Relaxed structures: Ag2IBr

The I and Br atoms of Ag2IBr were arranged in different patterns on the sites that they share. All patterns used one cell of 16 atoms with 8 of these sites, and the atoms and the lattice relaxed.

Ag2IBr (P4/mmm), relaxed in PBE (VASP):
{"group": "P4/mmm", "cell": {"a": 4.271, "c": 5.944}, "sites": [["Ag", "1b", 0, 0, 0.5], ["Ag", "1c", 0.5, 0.5, 0], ["Br", "1a", 0, 0, 0], ["I", "1d", 0.5, 0.5, 0.5]]}

Ag2IBr (Imma), relaxed in PBE (VASP):
{"group": "Imma", "cell": {"a": 5.983, "b": 6.02, "c": 24.017}, "sites": [["Ag", "4e", 0, 0.25, 0.0625], ["Ag", "4e", 0, 0.25, 0.307], ["Ag", "4e", 0, 0.25, 0.5625], ["Ag", "4e", 0, 0.25, 0.8181], ["Br", "4e", 0, 0.25, 0.1862], ["Br", "4e", 0, 0.25, 0.9389], ["I", "4e", 0, 0.25, 0.4361], ["I", "4e", 0, 0.25, 0.6888]]}

Ag2IBr (Imm2), relaxed in PBE (VASP):
{"group": "Imm2", "cell": {"a": 6.014, "b": 6.033, "c": 23.882}, "sites": [["Ag", "2a", 0, 0, 0.1904], ["Ag", "2a", 0, 0, 0.4424], ["Ag", "2a", 0, 0, 0.6953], ["Ag", "2a", 0, 0, 0.9364], ["Ag", "2b", 0, 0.5, 0.0652], ["Ag", "2b", 0, 0.5, 0.3118], ["Ag", "2b", 0, 0.5, 0.5721], ["Ag", "2b", 0, 0.5, 0.817], ["Br", "2a", 0, 0, 0.8142], ["Br", "2b", 0, 0.5, 0.1917], ["Br", "2b", 0, 0.5, 0.6946], ["Br", "2b", 0, 0.5, 0.9394], ["I", "2a", 0, 0, 0.0667], ["I", "2a", 0, 0, 0.3143], ["I", "2a", 0, 0, 0.57], ["I", "2b", 0, 0.5, 0.4394]]}
